Relaxed structures from a DFT study of La on Ti's site in Pb2ZrTiO6 (R3m)

They can include metastable forms and reference structures, such as a clean host or a free molecule. Learned potentials proposed many of the starting structures, and made any amorphous part.

A periodic cell (1 La, 36 O, 12 Pb, 5 Ti and 6 Zr atoms, charge +3), relaxed in DD-RSH-CAM:
60
Lattice="5.7339 -6.621 -4.7477 -2.867 8.2762 -4.7477 5.7339 6.621 4.7477" pbc="T T T"
O 3.95 2.9 -7.98
O 3.853 -0.131 -7.651
La 2.935 1.62 -6.185
O 5.079 1.037 -5.362
O 5.452 -1.621 -5.35
O 2.498 3.685 -5.276
O 4.335 5.819 -5.297
O 7.198 5.942 -5.213
O 1.374 6.185 -5.239
Pb 0.038 3.601 -4.938
Pb 5.942 3.397 -4.753
Pb 2.888 8.151 -4.836
Zr 8.707 4.933 -3.866
Zr 2.958 5.046 -3.871
Zr 5.729 -0.051 -3.779
O 6.969 8.709 -3.029
O 7.225 -1.116 -2.945
O 4.1 -0.709 -2.867
O 1.067 4.732 -2.935
O 3.138 6.828 -2.903
O 3.04 -3.281 -2.811
O 5.99 1.766 -2.838
O 4.266 3.957 -2.848
O 7.07 4.338 -2.777
O 1.04 8.457 -2.805
O 4.024 9.264 -2.78
O 0.337 1.744 -2.665
Pb 5.686 -3.255 -2.522
Pb 8.515 1.68 -2.496
Pb 2.825 1.731 -2.401
Pb 5.707 6.473 -2.446
Pb 0.218 6.53 -2.223
Ti 2.85 -1.578 -1.511
Ti 5.622 3.214 -1.47
Ti -0.121 3.361 -1.52
Ti 3.066 8.211 -1.461
Ti 8.626 -1.623 -1.414
O 2.517 0.123 -0.698
O 1.782 3.137 -0.678
O 8.384 0.04 -0.624
O 4.395 2.178 -0.592
O 1.888 6.707 -0.59
O 4.384 12.164 -0.643
O 10.216 2.382 -0.473
O 7.134 2.727 -0.488
O 7.046 6.851 -0.534
O 4.433 7.682 -0.486
O 4.99 4.831 -0.45
O 2.581 9.749 -0.441
Pb 8.507 4.836 -0.025
Pb 2.893 4.883 0.176
Zr 2.886 1.585 0.858
Zr 8.511 1.62 0.901
Zr 5.714 6.701 0.961
O 3.097 3.384 1.819
O 7.058 5.474 1.859
O 4.054 5.891 1.877
O 4.298 10.382 1.886
Pb 5.811 3.42 2.251
Pb 5.651 6.768 4.541

A periodic cell (1 La, 36 O, 12 Pb, 5 Ti and 6 Zr atoms, charge +1), relaxed in DD-RSH-CAM:
60
Lattice="5.7339 -6.621 -4.7477 -2.867 8.2762 -4.7477 5.7339 6.621 4.7477" pbc="T T T"
O 4.066 2.821 -7.883
O 3.151 0.026 -7.837
La 2.933 1.576 -6.106
O 2.542 3.692 -5.368
O 5.526 -1.679 -5.285
O 5.024 1.049 -5.29
O 4.35 5.788 -5.306
O 7.179 5.858 -5.31
O 1.356 6.106 -5.2
Pb 5.89 3.3 -4.791
Pb 0.026 3.57 -4.849
Pb 2.886 8.179 -4.785
Zr 8.591 4.903 -3.88
Zr 2.924 4.969 -3.871
Zr 5.732 -0.077 -3.81
O 6.994 8.791 -2.985
O 7.219 -1.137 -2.92
O 4.28 3.861 -2.917
O 1.255 4.277 -2.921
O 3.025 6.762 -2.894
O 3.019 -3.266 -2.817
O 4.112 -0.743 -2.845
O 6.044 1.726 -2.823
O 6.993 4.272 -2.752
O 1.351 8.86 -2.776
O 4.098 9.192 -2.805
O 0.229 1.698 -2.698
Pb 5.718 -3.323 -2.548
Pb 8.612 1.613 -2.476
Pb 0.255 6.573 -2.451
Pb 2.776 1.777 -2.372
Pb 5.727 6.528 -2.429
Ti 2.865 -1.605 -1.496
Ti 5.661 3.199 -1.53
Ti -0.081 3.412 -1.52
Ti 3.042 8.226 -1.488
Ti 8.593 -1.658 -1.441
O 4.39 2.164 -0.655
O 8.387 0.035 -0.63
O 2.563 0.069 -0.634
O 1.785 3.074 -0.615
O 4.375 12.17 -0.608
O 10.139 2.424 -0.509
O 7.112 2.748 -0.456
O 4.95 4.82 -0.496
O 1.915 6.758 -0.5
O 7.022 6.793 -0.539
O 4.458 7.647 -0.541
O 2.619 9.717 -0.424
Pb 8.524 4.802 0.002
Pb 2.877 4.924 0.152
Zr 2.963 1.636 0.869
Zr 8.563 1.629 0.865
Zr 5.695 6.675 0.967
O 3.108 3.454 1.795
O 7.053 5.456 1.87
O 4.019 5.925 1.854
O 4.336 10.557 1.905
Pb 5.829 3.364 2.266
Pb 5.734 6.61 4.681

A periodic cell (1 La, 36 O, 12 Pb, 5 Ti and 6 Zr atoms, net moment 1 μB), relaxed in DD-RSH-CAM:
60
Lattice="5.7339 -6.621 -4.7477 -2.867 8.2762 -4.7477 5.7339 6.621 4.7477" pbc="T T T"
O 4.067 2.766 -8.087
La 3.088 1.772 -6.287
O 7.05 5.578 -5.381
O 4.39 0.225 -5.261
O 4.328 5.644 -5.222
O 1.33 5.678 -5.217
Pb 0.204 3.503 -5.028
Pb 6.089 3.514 -5.038
O 5.868 -2.045 -4.896
Pb 2.962 -1.525 -4.824
O 2.526 3.19 -4.55
Zr 5.829 0.011 -3.896
Zr 8.675 4.967 -3.926
Zr 2.957 5.092 -3.901
O 8.311 6.717 -3.146
O 5.449 1.727 -2.89
O 6.945 4.102 -2.859
O 4.013 9.141 -2.863
Pb 6.019 -3.067 -2.763
O 4.184 -0.978 -2.784
O 2.688 6.791 -2.831
O 1.13 4.447 -2.669
O 7.083 -0.938 -2.59
Pb 8.937 1.824 -2.551
Pb 0.342 6.701 -2.614
Pb 5.991 6.799 -2.62
O 1.281 9.068 -2.606
Pb 3.186 2.033 -2.526
O 4.119 4.088 -2.528
O 6.767 9.037 -2.523
Ti 0.074 3.419 -1.585
Ti 2.947 8.303 -1.552
Ti 2.988 -1.622 -1.52
Ti 8.652 -1.606 -1.542
Ti 5.809 3.396 -1.499
O 1.637 2.403 -0.946
O 4.4 2.333 -0.553
O 7.104 2.363 -0.598
O 4.228 7.4 -0.56
O 10.103 2.292 -0.5
O 7.119 7.046 -0.521
O 1.458 7.26 -0.508
O 4.278 12.299 -0.53
O 8.496 -0.16 -0.37
O 2.829 -0.145 -0.447
Pb 0.317 0.071 -0.413
O 2.696 9.794 -0.38
Pb 5.997 0.179 -0.259
O 5.608 4.772 -0.336
Pb 3.05 5.081 -0.236
Zr 3.018 1.697 0.808
Zr 8.652 1.709 0.815
Zr 5.759 6.653 0.854
O 2.694 3.443 1.779
O 5.607 8.409 1.844
O 8.431 3.351 1.945
O 7.118 5.697 2.026
O 4.108 5.807 1.963
O 4.197 10.701 2.147
Pb 6.024 3.464 2.169

A periodic cell (1 La, 36 O, 12 Pb, 5 Ti and 6 Zr atoms, charge -1), relaxed in DD-RSH-CAM:
60
Lattice="5.7339 -6.621 -4.7477 -2.867 8.2762 -4.7477 5.7339 6.621 4.7477" pbc="T T T"
O 4.095 2.679 -8.046
La 3.071 1.768 -6.264
O 7.036 5.578 -5.378
O 4.388 0.29 -5.177
O 4.324 5.673 -5.229
O 1.28 5.777 -5.155
Pb 0.209 3.535 -5.036
Pb 6.091 3.501 -5.008
O 5.792 -1.995 -4.896
Pb 3.046 -1.531 -4.816
O 2.444 3.346 -4.759
Zr 5.877 0.058 -3.867
Zr 8.679 4.969 -3.928
Zr 2.982 5.058 -3.887
O 8.304 6.712 -3.138
O 6.95 4.132 -2.864
O 4.013 9.142 -2.866
Pb 6.025 -3.048 -2.762
O 4.209 -0.969 -2.76
O 5.671 1.726 -2.831
O 2.698 6.788 -2.828
O 1.296 9.051 -2.65
O 7.099 -0.972 -2.602
O 4.153 4.034 -2.602
O 1.165 4.427 -2.648
Pb 0.37 6.672 -2.601
Pb 5.998 6.773 -2.615
Pb 3.096 1.84 -2.528
Pb 8.959 1.868 -2.542
O 6.748 9.015 -2.536
Ti 2.944 8.293 -1.558
Ti 2.984 -1.62 -1.519
Ti 8.65 -1.605 -1.536
Ti 5.79 3.345 -1.545
Ti 0.136 3.394 -1.514
O 1.559 2.455 -0.81
O 4.369 2.307 -0.588
O 4.227 7.414 -0.559
O 2.77 -0.079 -0.526
O 10.087 2.308 -0.493
O 7.098 2.4 -0.546
O 7.099 7.023 -0.544
O 1.465 7.268 -0.535
O 4.242 12.349 -0.547
O 8.497 -0.141 -0.389
Pb 0.317 0.065 -0.389
O 5.537 4.761 -0.368
O 2.676 9.801 -0.389
Pb 5.985 0.182 -0.242
Pb 3.093 5.015 -0.246
Zr 2.992 1.696 0.804
Zr 8.641 1.707 0.82
Zr 5.747 6.641 0.84
O 2.703 3.433 1.784
O 5.635 8.386 1.855
O 8.46 3.348 1.978
O 7.108 5.666 1.982
O 4.116 5.778 1.951
Pb 6.022 3.486 2.147
O 4.189 10.695 2.121

A periodic cell (36 O, 12 Pb, 6 Ti and 6 Zr atoms), relaxed in DD-RSH-CAM:
60
Lattice="5.7339 -6.621 -4.7477 -2.867 8.2762 -4.7477 5.7339 6.621 4.7477" pbc="T T T"
O 4.296 2.398 -7.634
Ti 2.802 1.719 -6.223
O 5.695 -1.657 -5.329
O 4.296 0.832 -5.337
O 2.93 3.307 -5.296
O 1.461 5.835 -5.345
O 4.343 5.817 -5.34
O 7.18 5.807 -5.335
Pb 5.576 3.374 -4.753
Pb 2.965 -1.611 -4.734
Pb -2.825 8.306 -4.723
Zr 5.79 0.063 -3.894
Zr 2.777 4.994 -3.872
Zr 8.532 4.962 -3.867
O 4.281 -0.884 -2.914
O 7.228 -0.91 -2.878
O 5.629 1.783 -2.876
O 1.328 4.077 -2.86
O 7.062 4.091 -2.859
O 4.362 4.174 -2.919
O 2.948 6.75 -2.882
O 8.687 6.711 -2.893
O 1.588 9.122 -2.892
O 4.281 9.068 -2.904
O 7.31 9.07 -2.875
Pb -0.265 6.675 -2.459
Pb 5.751 -3.076 -2.43
Pb 2.994 1.674 -2.405
Pb 8.821 1.662 -2.423
Pb 5.529 6.602 -2.44
Pb 2.863 11.525 -2.41
Ti 2.842 -1.638 -1.49
Ti 8.629 -1.622 -1.495
Ti 5.801 3.323 -1.491
Ti 0.063 3.356 -1.49
Ti 2.827 8.272 -1.493
O 2.91 0.021 -0.597
O 8.641 0.008 -0.588
O 1.412 2.504 -0.557
O 4.296 2.528 -0.602
O 10.038 2.502 -0.593
O 5.68 4.987 -0.581
O 1.47 7.496 -0.554
O 4.303 7.482 -0.597
O 7.194 7.491 -0.55
O 2.94 9.951 -0.6
O 4.351 12.455 -0.564
O 7.125 2.504 -0.539
Pb 5.794 0.068 0.008
Pb 2.953 4.96 0.008
Pb 5.608 9.919 -0.002
Zr 2.89 1.676 0.873
Zr 8.653 1.693 0.886
Zr 5.792 6.62 0.868
O 2.931 3.428 1.848
O 4.354 10.738 1.843
O 8.634 3.432 1.869
O 4.212 5.802 1.851
O 7.287 5.771 1.874
O 5.63 8.378 1.852

A periodic cell (1 La, 36 O, 12 Pb, 5 Ti and 6 Zr atoms, charge +3), relaxed in HSE06:
60
Lattice="5.7339 -6.621 -4.7477 -2.867 8.2762 -4.7477 5.7339 6.621 4.7477" pbc="T T T"
La 2.909 1.819 -6.166
O 7.148 5.656 -5.4
O 4.336 0.293 -5.328
O 4.264 5.939 -5.31
O 1.429 5.727 -5.246
O 5.87 -1.846 -5.125
O -1.397 6.004 -5.091
Pb 3.062 -1.724 -4.783
Pb 5.696 3.595 -4.716
O 3.356 3.339 -4.617
Zr 8.573 4.854 -4.028
Zr 5.763 0.117 -3.874
Zr 2.78 5.068 -3.848
O 7.244 7.219 -3.266
O 7.267 8.642 -3.318
O -1.277 8.683 -3.144
O 7.203 -0.953 -2.887
O 5.551 1.873 -2.878
O 1.776 9.315 -2.868
O 4.376 -1.063 -2.845
O -1.335 4.311 -2.819
O 4.662 4.831 -2.768
O 2.699 6.844 -2.82
O 4.592 8.638 -2.819
O 1.385 4.085 -2.729
O 7.211 4.128 -2.732
Pb 5.861 -2.906 -2.609
Pb 8.812 1.625 -2.505
Pb 0.001 6.461 -2.547
Pb 3.011 1.653 -2.445
Pb 5.369 6.71 -2.196
Ti 2.898 -1.717 -1.466
Ti 8.609 -1.594 -1.488
Ti 2.723 8.245 -1.496
Ti 0.084 3.319 -1.437
Ti 5.848 3.361 -1.421
O 8.541 0.048 -0.715
O 4.219 2.613 -0.682
O 3.113 -0.012 -0.649
O 1.387 2.288 -0.57
O 9.975 2.518 -0.553
O 6.732 7.37 -0.642
O 4.083 7.259 -0.517
O 1.347 7.597 -0.547
O 3.109 9.929 -0.487
Pb 0.341 0.062 -0.421
O 7.026 2.384 -0.405
O 5.739 4.851 -0.35
Pb 5.816 -0.042 -0.135
Pb 2.898 4.929 -0.055
Pb 5.609 9.912 0.049
Zr 2.973 1.63 0.826
Zr 8.569 1.684 0.786
Zr 5.781 6.534 0.966
O 2.849 3.347 1.844
O 4.19 5.696 1.903
O 5.52 8.372 1.87
O 8.589 3.26 2.014
O 7.316 5.774 1.985
Pb 5.554 3.352 2.154

A periodic cell (1 La, 36 O, 12 Pb, 5 Ti and 6 Zr atoms, charge +3), relaxed in DD-RSH-CAM:
60
Lattice="5.7339 -6.621 -4.7477 -2.867 8.2762 -4.7477 5.7339 6.621 4.7477" pbc="T T T"
La 2.9 1.795 -6.16
O 7.145 5.674 -5.401
O 4.371 0.318 -5.307
O 4.264 5.973 -5.331
O 5.854 -1.845 -5.161
O 1.429 5.763 -5.241
Pb 3.099 -1.729 -4.747
O 3.328 3.383 -4.673
Pb 5.668 3.615 -4.694
Zr 8.57 4.834 -4.037
Zr 5.778 0.138 -3.852
Zr 2.754 5.073 -3.841
O 7.26 8.638 -3.318
O 7.225 7.224 -3.244
O -1.286 8.694 -3.149
O 7.217 -0.965 -2.905
O 5.563 1.895 -2.874
O 1.757 9.294 -2.865
O 4.388 -1.051 -2.842
O 4.655 4.855 -2.808
O 2.696 6.85 -2.816
O 4.593 8.628 -2.849
O 1.369 4.07 -2.743
O 7.195 4.138 -2.75
Pb 5.861 -2.89 -2.568
Pb 8.838 1.626 -2.491
Pb -0.009 6.437 -2.489
Pb 3.021 1.645 -2.397
Pb 5.368 6.705 -2.175
Ti 2.884 -1.725 -1.466
Ti 8.615 -1.582 -1.494
Ti 2.712 8.233 -1.493
Ti 0.085 3.306 -1.438
Ti 5.866 3.354 -1.416
O 3.071 -0.008 -0.662
O 8.558 0.06 -0.733
O 4.246 2.6 -0.675
O 1.398 2.295 -0.577
O 9.988 2.504 -0.563
O 6.711 7.385 -0.629
O 4.083 7.285 -0.538
O 1.354 7.563 -0.545
O 3.073 9.926 -0.504
Pb 0.347 0.062 -0.397
O 7.054 2.409 -0.414
O 5.725 4.874 -0.397
O 4.335 12.604 -0.37
Pb 5.825 -0.046 -0.093
Pb 2.897 4.925 -0.034
Pb 5.605 9.888 0.073
Zr 2.971 1.618 0.835
Zr 8.573 1.678 0.792
Zr 5.797 6.514 0.966
O 2.877 3.346 1.834
O 4.191 5.69 1.887
O 5.523 8.352 1.873
O 4.393 10.898 1.903
O 8.623 3.276 1.986
O 7.326 5.751 1.972
Pb 5.521 3.33 2.177
